Orthorhombic SnGeSi6O16 from first principles

This crystal was built from GeSi3O8 (Cmmm; itself made from SiO2 by substitution) by replacing 50% of the Ge by Sn in an ordered pattern.

Method
VASP relaxed the cell in PBEsol, with PBE PAW potentials (O, Si, Ge_d, Sn_d), a 520 eV cutoff, Gaussian smearing of 0.02 eV. That geometry also served for the hybrid HSE06@PBE (GPAW). A copy was also relaxed with the machine-learned potential SevenNet-l3i5.

Computing times, on virtual CPUs of a shared server
Method | k-points | One run
PBEsol (VASP) | 4×4×4 | not given
HSE06@PBE (GPAW) | 2×2×2 | 6.6 min on 4 CPUs
SevenNet-l3i5 | n/a | 3.4 s on 1 CPU
One run is the wall time to compute the 24-atom cell from scratch, at fixed geometry with those k-points, plus any analysis of its bands, orbitals and charges, which differs between methods.

Structure
Orthorhombic, Immm (No. 71), with a = 6.023 Å, b = 6.138 Å, c = 11.130 Å
O 4h (1/2, 0.183, 0), 4g (0, 0.324, 0), 8m (0.205, 0, 0.1406), 8m (0.197, 0, 0.3709), 8l (0, 0.306, 0.2479)
Si 4j (1/2, 0, 0.1302), 4j (0, 1/2, 0.1275), 4i (0, 0, 0.2536)
Sn 2a (0, 0, 0)
Ge 2c (0, 0, 1/2)

Si has 6 O at 1.76 to 1.88 Å; Sn has 6 O at 1.99 to 2.00 Å; Ge has 6 O at 1.86 to 1.95 Å.

Properties
Property | Method and value
Band gap (eV) | PBEsol gives 3.56, HSE06@PBE gives 5.63
Formation energy (eV/atom) | PBEsol gives −2.495, SevenNet-l3i5 gives −2.295
Volume per atom (Å³) | PBEsol gives 8.57, SevenNet-l3i5 gives 8.74
Bulk modulus (GPa) | SevenNet-l3i5 gives 253
Harmonic-mean electron mass (m_e) | PBEsol gives 0.390
Harmonic-mean hole mass (m_e) | PBEsol gives 1.30

In PBEsol the gap is direct in this ordered cell; the valence edge is mainly O p.

Stability
At 0 K, SevenNet-l3i5 finds no imaginary vibration at the zone centre. Its PBEsol energy of mixing from GeSi3O8 and SnSi3O8 in the Cmmm structure is +7 meV/atom.